Relaxed structures: GeSb2Se4

Films of GeSb2Se4 with (11-20) faces were cut to different thicknesses. Each has the bulk's composition, and bare surfaces. Indices refer to the conventional cell of the ordered crystal (R-3m). The in-plane lattice was held at the bulk's, and all atoms relaxed.

GeSb2Se4 (R-3m), relaxed in PBEsol (VASP):
{"group": "R-3m", "cell": {"a": 3.868, "c": 38.018}, "sites": [["Ge", "3a", 0, 0, 0], ["Sb", "6c", 0, 0, 0.1356], ["Se", "6c", 0, 0, 0.2941], ["Se", "6c", 0, 0, 0.4242]]}

The (11-20) surface of GeSb2Se4 (R-3m), 3.8 Å film, relaxed in PBEsol (VASP):
14
Lattice="12.8655 -0.0672 0 -1.1285 6.604 0 0 0 14.9122" pbc="T T F"
Se 0.853 1.834 6.142
Se 10.884 4.702 6.142
Se 8.686 0.098 6.276
Se 3.051 6.438 6.276
Sb 7.166 2.164 6.555
Sb 4.571 4.373 6.555
Ge -0.564 3.302 7.447
Ge 0 0 7.465
Sb 5.135 1.071 8.358
Sb 6.602 5.466 8.358
Se 3.616 3.137 8.636
Se 8.122 3.4 8.636
Se 11.448 1.4 8.77
Se 0.289 5.136 8.77

The (11-20) surface of GeSb2Se4 (R-3m), 5.7 Å film, relaxed in PBEsol (VASP):
21
Lattice="12.8655 -0.0672 0 -1.1285 6.604 0 0 0 16.8244" pbc="T T F"
Se 0.865 1.625 6.185
Se 10.872 4.911 6.185
Se 8.593 0.167 6.358
Sb 7.416 2.382 6.366
Sb 4.321 4.155 6.366
Se 3.144 6.369 6.358
Ge -0.564 3.302 6.906
Ge 0 0 8.412
Sb 5.436 1.119 8.412
Se 10.871 1.869 8.412
Se 3.166 2.805 8.412
Se 8.571 3.731 8.412
Se 0.866 4.668 8.412
Sb 6.301 5.418 8.412
Ge -0.564 3.302 9.919
Se 8.593 0.167 10.467
Sb 7.416 2.382 10.459
Sb 4.321 4.155 10.459
Se 3.144 6.369 10.467
Se 0.865 1.625 10.639
Se 10.872 4.911 10.639

The (11-20) surface of GeSb2Se4 (R-3m), 7.6 Å film, relaxed in PBEsol (VASP):
28
Lattice="12.8655 -0.0672 0 -1.1285 6.604 0 0 0 18.7366" pbc="T T F"
Se 0.885 1.844 5.206
Se 10.852 4.693 5.206
Se 8.58 0.09 5.582
Se 3.158 6.447 5.582
Sb 7.275 2.312 5.76
Sb 4.462 4.225 5.76
Ge 0 0 6.503
Ge -0.564 3.302 6.486
Sb 5.293 1.175 7.592
Sb 6.444 5.362 7.592
Se 11.414 1.399 7.775
Se 0.323 5.138 7.775
Se 3.545 3.049 7.918
Se 8.192 3.488 7.918
Se 8.756 0.186 10.819
Se 2.981 6.351 10.819
Se 0.888 1.836 10.961
Se 10.85 4.701 10.961
Sb 7.008 2.06 11.144
Sb 4.729 4.477 11.144
Ge -0.564 3.302 12.234
Ge 0 0 12.251
Sb 5.026 0.923 12.976
Sb 6.711 5.614 12.976
Se 3.722 3.145 13.154
Se 8.015 3.392 13.154
Se 11.416 1.391 13.53
Se 0.321 5.146 13.53

The (11-20) surface of GeSb2Se4 (R-3m), 9.6 Å film, relaxed in PBEsol (VASP):
35
Lattice="12.8655 -0.0672 0 -1.1285 6.604 0 0 0 20.6488" pbc="T T F"
Sb 7.373 2.434 6.149
Sb 4.364 4.103 6.149
Se 8.656 0.211 6.2
Se 0.871 1.672 6.176
Se 10.866 4.865 6.176
Se 3.081 6.326 6.2
Ge -0.564 3.302 7.045
Sb 5.416 1.146 8.042
Sb 6.321 5.391 8.042
Ge 0 0 8.243
Se 3.172 2.793 8.196
Se 8.565 3.744 8.196
Se 10.937 1.893 8.542
Se 0.801 4.644 8.542
Se 8.697 0.195 10.324
Se 1.181 1.452 10.324
Sb 7.331 2.356 10.324
Ge -0.564 3.302 10.324
Sb 4.406 4.181 10.324
Se 10.556 5.085 10.324
Se 3.041 6.342 10.324
Se 10.937 1.893 12.107
Se 0.801 4.644 12.107
Ge 0 0 12.406
Se 3.172 2.793 12.453
Se 8.565 3.744 12.453
Sb 5.416 1.146 12.607
Sb 6.321 5.391 12.607
Ge -0.564 3.302 13.603
Se 8.656 0.211 14.449
Se 3.081 6.326 14.449
Se 0.871 1.672 14.473
Sb 7.373 2.434 14.499
Sb 4.364 4.103 14.499
Se 10.866 4.865 14.473
